Relaxed structures: CuBS2

Biaxial strain was applied to CuBS2 in the (110) plane. Positive strain is tensile. The atoms and the rest of the lattice relaxed, so that the only stress is the imposed one.

CuBS2 (I-42d), relaxed in MS-PBEl (VASP):
{"group": "I-42d", "cell": {"a": 4.997, "c": 9.057}, "sites": [["B", "4b", 0, 0, 0.5], ["Cu", "4a", 0, 0, 0], ["S", "8d", 0.1958, 0.25, 0.625]]}

CuBS2 (I-42d), +1% biaxial strain in the (110) plane, relaxed in r2SCAN (our DFT code):
{"group": "Fdd2", "cell": {"a": 7.015, "b": 7.124, "c": 9.133}, "sites": [["B", "8a", 0, 0, 0.5], ["Cu", "8a", 0, 0, 0.9991], ["S", "16b", 0.0261, 0.2769, 0.8755]]}

CuBS2 (I-42d), +1% biaxial strain in the (110) plane, relaxed in PBEsol (our DFT code):
{"group": "Fdd2", "cell": {"a": 6.946, "b": 7.055, "c": 9.113}, "sites": [["B", "8a", 0, 0, 0.5001], ["Cu", "8a", 0, 0, 0.001], ["S", "16b", 0.0253, 0.224, 0.6245]]}

CuBS2 (I-42d), +1% biaxial strain in the (110) plane, relaxed in LDA (VASP):
{"group": "Fdd2", "cell": {"a": 6.892, "b": 7.001, "c": 9.069}, "sites": [["B", "8a", 0, 0, 0.5001], ["Cu", "8a", 0, 0, 0.0011], ["S", "16b", 0.0249, 0.2244, 0.6244]]}

CuBS2 (I-42d), +1% biaxial strain in the (110) plane, relaxed in MS-PBEl (VASP):
{"group": "Fdd2", "cell": {"a": 7.03, "b": 7.137, "c": 9.147}, "sites": [["B", "8a", 0, 0, 0.5], ["Cu", "8a", 0, 0, 0.0009], ["S", "16b", 0.0268, 0.2225, 0.6245]]}

CuBS2 (I-42d), +2% biaxial strain in the (110) plane, relaxed in r2SCAN (our DFT code):
{"group": "Fdd2", "cell": {"a": 6.979, "b": 7.194, "c": 9.223}, "sites": [["B", "8a", 0, 0, 0.5001], ["Cu", "8a", 0, 0, 0.9982], ["S", "16b", 0.0258, 0.2774, 0.8758]]}

CuBS2 (I-42d), +2% biaxial strain in the (110) plane, relaxed in PBEsol (our DFT code):
{"group": "Fdd2", "cell": {"a": 6.909, "b": 7.125, "c": 9.203}, "sites": [["B", "8a", 0, 0, 0.5], ["Cu", "8a", 0, 0, 0.0019], ["S", "16b", 0.0249, 0.2236, 0.624]]}

CuBS2 (I-42d), +2% biaxial strain in the (110) plane, relaxed in LDA (VASP):
{"group": "Fdd2", "cell": {"a": 6.855, "b": 7.07, "c": 9.159}, "sites": [["B", "8a", 0, 0, 0.5], ["Cu", "8a", 0, 0, 0.002], ["S", "16b", 0.0245, 0.2241, 0.624]]}

CuBS2 (I-42d), +2% biaxial strain in the (110) plane, relaxed in MS-PBEl (VASP):
{"group": "Fdd2", "cell": {"a": 6.993, "b": 7.207, "c": 9.238}, "sites": [["B", "8a", 0, 0, 0.4994], ["Cu", "8a", 0, 0, 0.0026], ["S", "16b", 0.0263, 0.2219, 0.624]]}

CuBS2 (I-42d), +3% biaxial strain in the (110) plane, relaxed in r2SCAN (our DFT code):
{"group": "Fdd2", "cell": {"a": 6.946, "b": 7.265, "c": 9.314}, "sites": [["B", "8a", 0, 0, 0.4997], ["Cu", "8a", 0, 0, 0.0025], ["S", "16b", 0.0254, 0.2222, 0.6239]]}

CuBS2 (I-42d), +3% biaxial strain in the (110) plane, relaxed in PBEsol (our DFT code):
{"group": "Fdd2", "cell": {"a": 6.875, "b": 7.195, "c": 9.293}, "sites": [["B", "8a", 0, 0, 0.5], ["Cu", "8a", 0, 0, 0.9972], ["S", "16b", 0.0246, 0.2768, 0.8764]]}

CuBS2 (I-42d), +3% biaxial strain in the (110) plane, relaxed in LDA (VASP):
{"group": "Fdd2", "cell": {"a": 6.821, "b": 7.139, "c": 9.249}, "sites": [["B", "8a", 0, 0, 0.5], ["Cu", "8a", 0, 0, 0.9971], ["S", "16b", 0.0242, 0.2763, 0.8764]]}

CuBS2 (I-42d), +3% biaxial strain in the (110) plane, relaxed in r2SCAN+D3(BJ) (our DFT code):
{"group": "Fdd2", "cell": {"a": 6.911, "b": 7.23, "c": 9.267}, "sites": [["B", "8a", 0, 0, 0.5003], ["Cu", "8a", 0, 0, 0.9972], ["S", "16b", 0.0252, 0.2776, 0.8763]]}

CuBS2 (I-42d), +3% biaxial strain in the (110) plane, relaxed in MS-PBEl (VASP):
{"group": "Fdd2", "cell": {"a": 6.964, "b": 7.278, "c": 9.328}, "sites": [["B", "8a", 0, 0, 0.5003], ["Cu", "8a", 0, 0, 0.9973], ["S", "16b", 0.0262, 0.2785, 0.8762]]}

CuBS2 (I-42d), +3% biaxial strain in the (110) plane, other dimensions held, relaxed in r2SCAN (our DFT code):
{"group": "Fdd2", "cell": {"a": 7.053, "b": 7.265, "c": 9.314}, "sites": [["B", "8a", 0, 0, 0.4999], ["Cu", "8a", 0, 0, 0.0013], ["S", "16b", 0.0263, 0.2222, 0.6244]]}

CuBS2 (I-42d), +3% biaxial strain in the (110) plane, other dimensions held, relaxed in PBEsol (our DFT code):
{"group": "Fdd2", "cell": {"a": 6.985, "b": 7.195, "c": 9.293}, "sites": [["B", "8a", 0, 0, 0.5], ["Cu", "8a", 0, 0, 0.9985], ["S", "16b", 0.0253, 0.2767, 0.8758]]}

CuBS2 (I-42d), +3% biaxial strain in the (110) plane, other dimensions held, relaxed in LDA (VASP):
{"group": "Fdd2", "cell": {"a": 6.931, "b": 7.139, "c": 9.249}, "sites": [["B", "8a", 0, 0, 0.5], ["Cu", "8a", 0, 0, 0.9984], ["S", "16b", 0.0249, 0.2762, 0.8758]]}

CuBS2 (I-42d), +3% biaxial strain in the (110) plane, other dimensions held, relaxed in MS-PBEl (VASP):
{"group": "Fdd2", "cell": {"a": 7.066, "b": 7.278, "c": 9.328}, "sites": [["B", "8a", 0, 0, 0.5004], ["Cu", "8a", 0, 0, 0.9981], ["S", "16b", 0.0268, 0.2785, 0.8758]]}
